Crystal record: TaNbAs2 (Pm)

This crystal was modelled from TaNbN2 (Pm; itself made from TaN by substitution) by replacing N by As.

VASP relaxed the cell in r2SCAN, with PBE PAW potentials (As, Nb_sv, Ta_pv), a 520 eV cutoff, Gaussian smearing of 0.1 eV. A copy was also relaxed with PBEsol (VASP) and the machine-learned potential PET-OMAD-S.

Computing times, on virtual CPUs of a shared Intel Xeon server
Method | k-points | One run
r2SCAN (VASP) | 6×10×3 | not given
r2SCAN (GPAW) | 6×10×3 | 15 min on 8 CPUs
PBEsol (VASP) | 6×10×3 | not given
r2SCAN+rVV10 (VASP) | 6×10×3 | not given
HSE06 (VASP) | 3×6×2 | not given
PET-OMAD-S | n/a | under 1 s on 1 CPU
One run is the wall time to compute the 12-atom cell from scratch, at fixed geometry with those k-points, plus any analysis of its bands, orbitals and charges, which differs between methods.

A machine-learned potential finds that this structure, once disturbed, distorts and gains at least 148 meV per atom.

Method | Formation energy (eV/atom) | Volume per atom (Å³) | Bulk modulus (GPa)
r2SCAN | −0.137 | 20.03 | n/a
PBEsol | −0.045 | 19.62 | n/a
PET-OMAD-S | −0.008 | 19.60 | 152

It has no band gap in r2SCAN.

At 0 K, PET-OMAD-S finds it unstable, with imaginary vibration in a supercell of 24 atoms (down to 85i cm⁻¹).

The crystal is monoclinic (Pm). Its primitive cell in extended XYZ format, in Å:
12
Lattice="-6.4814 0 -0.0011 0 -3.3052 0 0.0016 0 11.2179" pbc="T T T"
As -2.49 0 11.205
As -2.006 0 3.442
As -5.252 0 2.165
As -5.714 0 5.626
As -5.237 0 9.079
As -1.977 0 7.74
Nb -0.014 -1.653 3.761
Nb -3.255 -1.653 1.857
Nb -3.227 -1.653 9.326
Ta -0.008 0 0.013
Ta -3.23 0 5.598
Ta -6.466 -1.653 7.489

Nb has 6 As at 2.61 Å.